Relaxed structures: TiO2

In strained TiO2, one Ti atom in 10 was replaced by Er or Hf. All runs used one cell of 30 atoms, in which the atoms and the lattice normal to the strained plane relaxed.

TiO2 (I41/amd), under -1% of biaxial strain in the (001) plane, relaxed in PBEsol (VASP):
{"group": "I4_1/amd", "origin": 2, "cell": {"a": 3.736, "c": 9.718}, "sites": [["O", "8e", 0, 0.25, 0.1696], ["Ti", "4b", 0, 0.25, 0.375]]}

TiO2 (I41/amd), under -1% of biaxial strain in the (001) plane, relaxed in SCAN (VASP):
{"group": "I4_1/amd", "origin": 2, "cell": {"a": 3.736, "c": 9.762}, "sites": [["O", "8e", 0, 0.25, 0.17], ["Ti", "4b", 0, 0.25, 0.375]]}

Hf substituting for Ti in TiO2 (I41/amd), under -1% of biaxial strain in the (001) plane, 1 in 10, relaxed in PBEsol (VASP):
{"group": "I-4", "cell": {"a": 8.353, "c": 9.904}, "sites": [["Hf", "2a", 0, 0, 0], ["O", "4e", 0, 0, 0.212], ["O", "4f", 0, 0.5, 0.5453], ["O", "8g", 0.0958, 0.2997, 0.294], ["O", "8g", 0.1015, 0.801, 0.4546], ["O", "8g", 0.1024, 0.3033, 0.7018], ["O", "8g", 0.1068, 0.7941, 0.052], ["Ti", "2d", 0, 0.5, 0.75], ["Ti", "8g", 0.0957, 0.2996, 0.4987], ["Ti", "8g", 0.1027, 0.7981, 0.2524]]}

Hf substituting for Ti in TiO2 (I41/amd), under -1% of biaxial strain in the (001) plane, 1 in 10, relaxed in SCAN (VASP):
{"group": "I-4", "cell": {"a": 8.353, "c": 9.925}, "sites": [["Hf", "2a", 0, 0, 0], ["O", "4e", 0, 0, 0.2116], ["O", "4f", 0, 0.5, 0.5455], ["O", "8g", 0.096, 0.2999, 0.2944], ["O", "8g", 0.1016, 0.8007, 0.4547], ["O", "8g", 0.1026, 0.3032, 0.7016], ["O", "8g", 0.1061, 0.7949, 0.0519], ["Ti", "2d", 0, 0.5, 0.75], ["Ti", "8g", 0.0959, 0.2995, 0.4984], ["Ti", "8g", 0.1029, 0.7982, 0.2523]]}
